Relaxed structures: LiAsO3

Biaxial strain was applied to LiAsO3 in the (0001) plane. Positive strain is tensile. The atoms and the rest of the lattice relaxed, so that the only stress is the imposed one.

LiAsO3 (R-3c), +0.5% biaxial strain in the (0001) plane, relaxed in PBEsol (VASP):
{"group": "R-3c", "cell": {"a": 5.141, "c": 14.548}, "sites": [["As", "6a", 0, 0, 0.25], ["Li", "6b", 0, 0, 0], ["O", "18e", 0, 0.3242, 0.25]]}

LiAsO3 (R-3c), +1% biaxial strain in the (0001) plane, relaxed in PBEsol (VASP):
{"group": "R-3c", "cell": {"a": 5.167, "c": 14.525}, "sites": [["As", "6a", 0, 0, 0.25], ["Li", "6b", 0, 0, 0], ["O", "18e", 0, 0.3227, 0.75]]}

LiAsO3 (R-3c), +1.5% biaxial strain in the (0001) plane, relaxed in PBEsol (VASP):
{"group": "R-3c", "cell": {"a": 5.192, "c": 14.517}, "sites": [["As", "6a", 0, 0, 0.25], ["Li", "6b", 0, 0, 0], ["O", "18e", 0, 0.3212, 0.25]]}

LiAsO3 (R-3c), +1.5% biaxial strain in the (0001) plane, other dimensions held, relaxed in PBEsol (VASP):
{"group": "R-3c", "cell": {"a": 5.192, "c": 14.569}, "sites": [["As", "6a", 0, 0, 0.25], ["Li", "6b", 0, 0, 0], ["O", "18e", 0, 0.3212, 0.25]]}
